Relaxed structures: TiZn3

One point defect at a time was put into TiZn3: Ti vacancy; Zn vacancy; Ti-on-Zn antisite. The perfect cell has 32 atoms. Its lattice was held, and the atoms relaxed.

A neutral Ti vacancy in TiZn3 (Pm-3m), 32-atom cell, relaxed in PBEsol (VASP):
{"group": "Pm-3m", "cell": {"a": 7.713}, "sites": [["Ti", "1b", 0.5, 0.5, 0.5], ["Ti", "3c", 0, 0.5, 0.5], ["Ti", "3d", 0, 0, 0.5], ["Zn", "12i", 0, 0.2449, 0.2449], ["Zn", "12j", 0.2487, 0.2487, 0.5]]}

A neutral Zn vacancy in TiZn3 (Pm-3m), 32-atom cell, relaxed in PBEsol (VASP):
{"group": "P4/mmm", "cell": {"a": 7.713, "c": 7.713}, "sites": [["Ti", "4j", 0.2459, 0.2459, 0], ["Ti", "4k", 0.2507, 0.2507, 0.5], ["Zn", "1b", 0, 0, 0.5], ["Zn", "1c", 0.5, 0.5, 0], ["Zn", "1d", 0.5, 0.5, 0.5], ["Zn", "2e", 0, 0.5, 0.5], ["Zn", "2f", 0, 0.5, 0], ["Zn", "8s", 0, 0.2513, 0.2509], ["Zn", "8t", 0.2532, 0.5, 0.2488]]}

A neutral Ti-on-Zn antisite in TiZn3 (Pm-3m), 32-atom cell, relaxed in PBEsol (VASP):
{"group": "P4/mmm", "cell": {"a": 7.713, "c": 7.713}, "sites": [["Ti", "1a", 0, 0, 0], ["Ti", "4j", 0.2498, 0.2498, 0], ["Ti", "4k", 0.2492, 0.2492, 0.5], ["Zn", "1b", 0, 0, 0.5], ["Zn", "1c", 0.5, 0.5, 0], ["Zn", "1d", 0.5, 0.5, 0.5], ["Zn", "2e", 0, 0.5, 0.5], ["Zn", "2f", 0, 0.5, 0], ["Zn", "8s", 0, 0.2557, 0.2517], ["Zn", "8t", 0.2527, 0.5, 0.252]]}
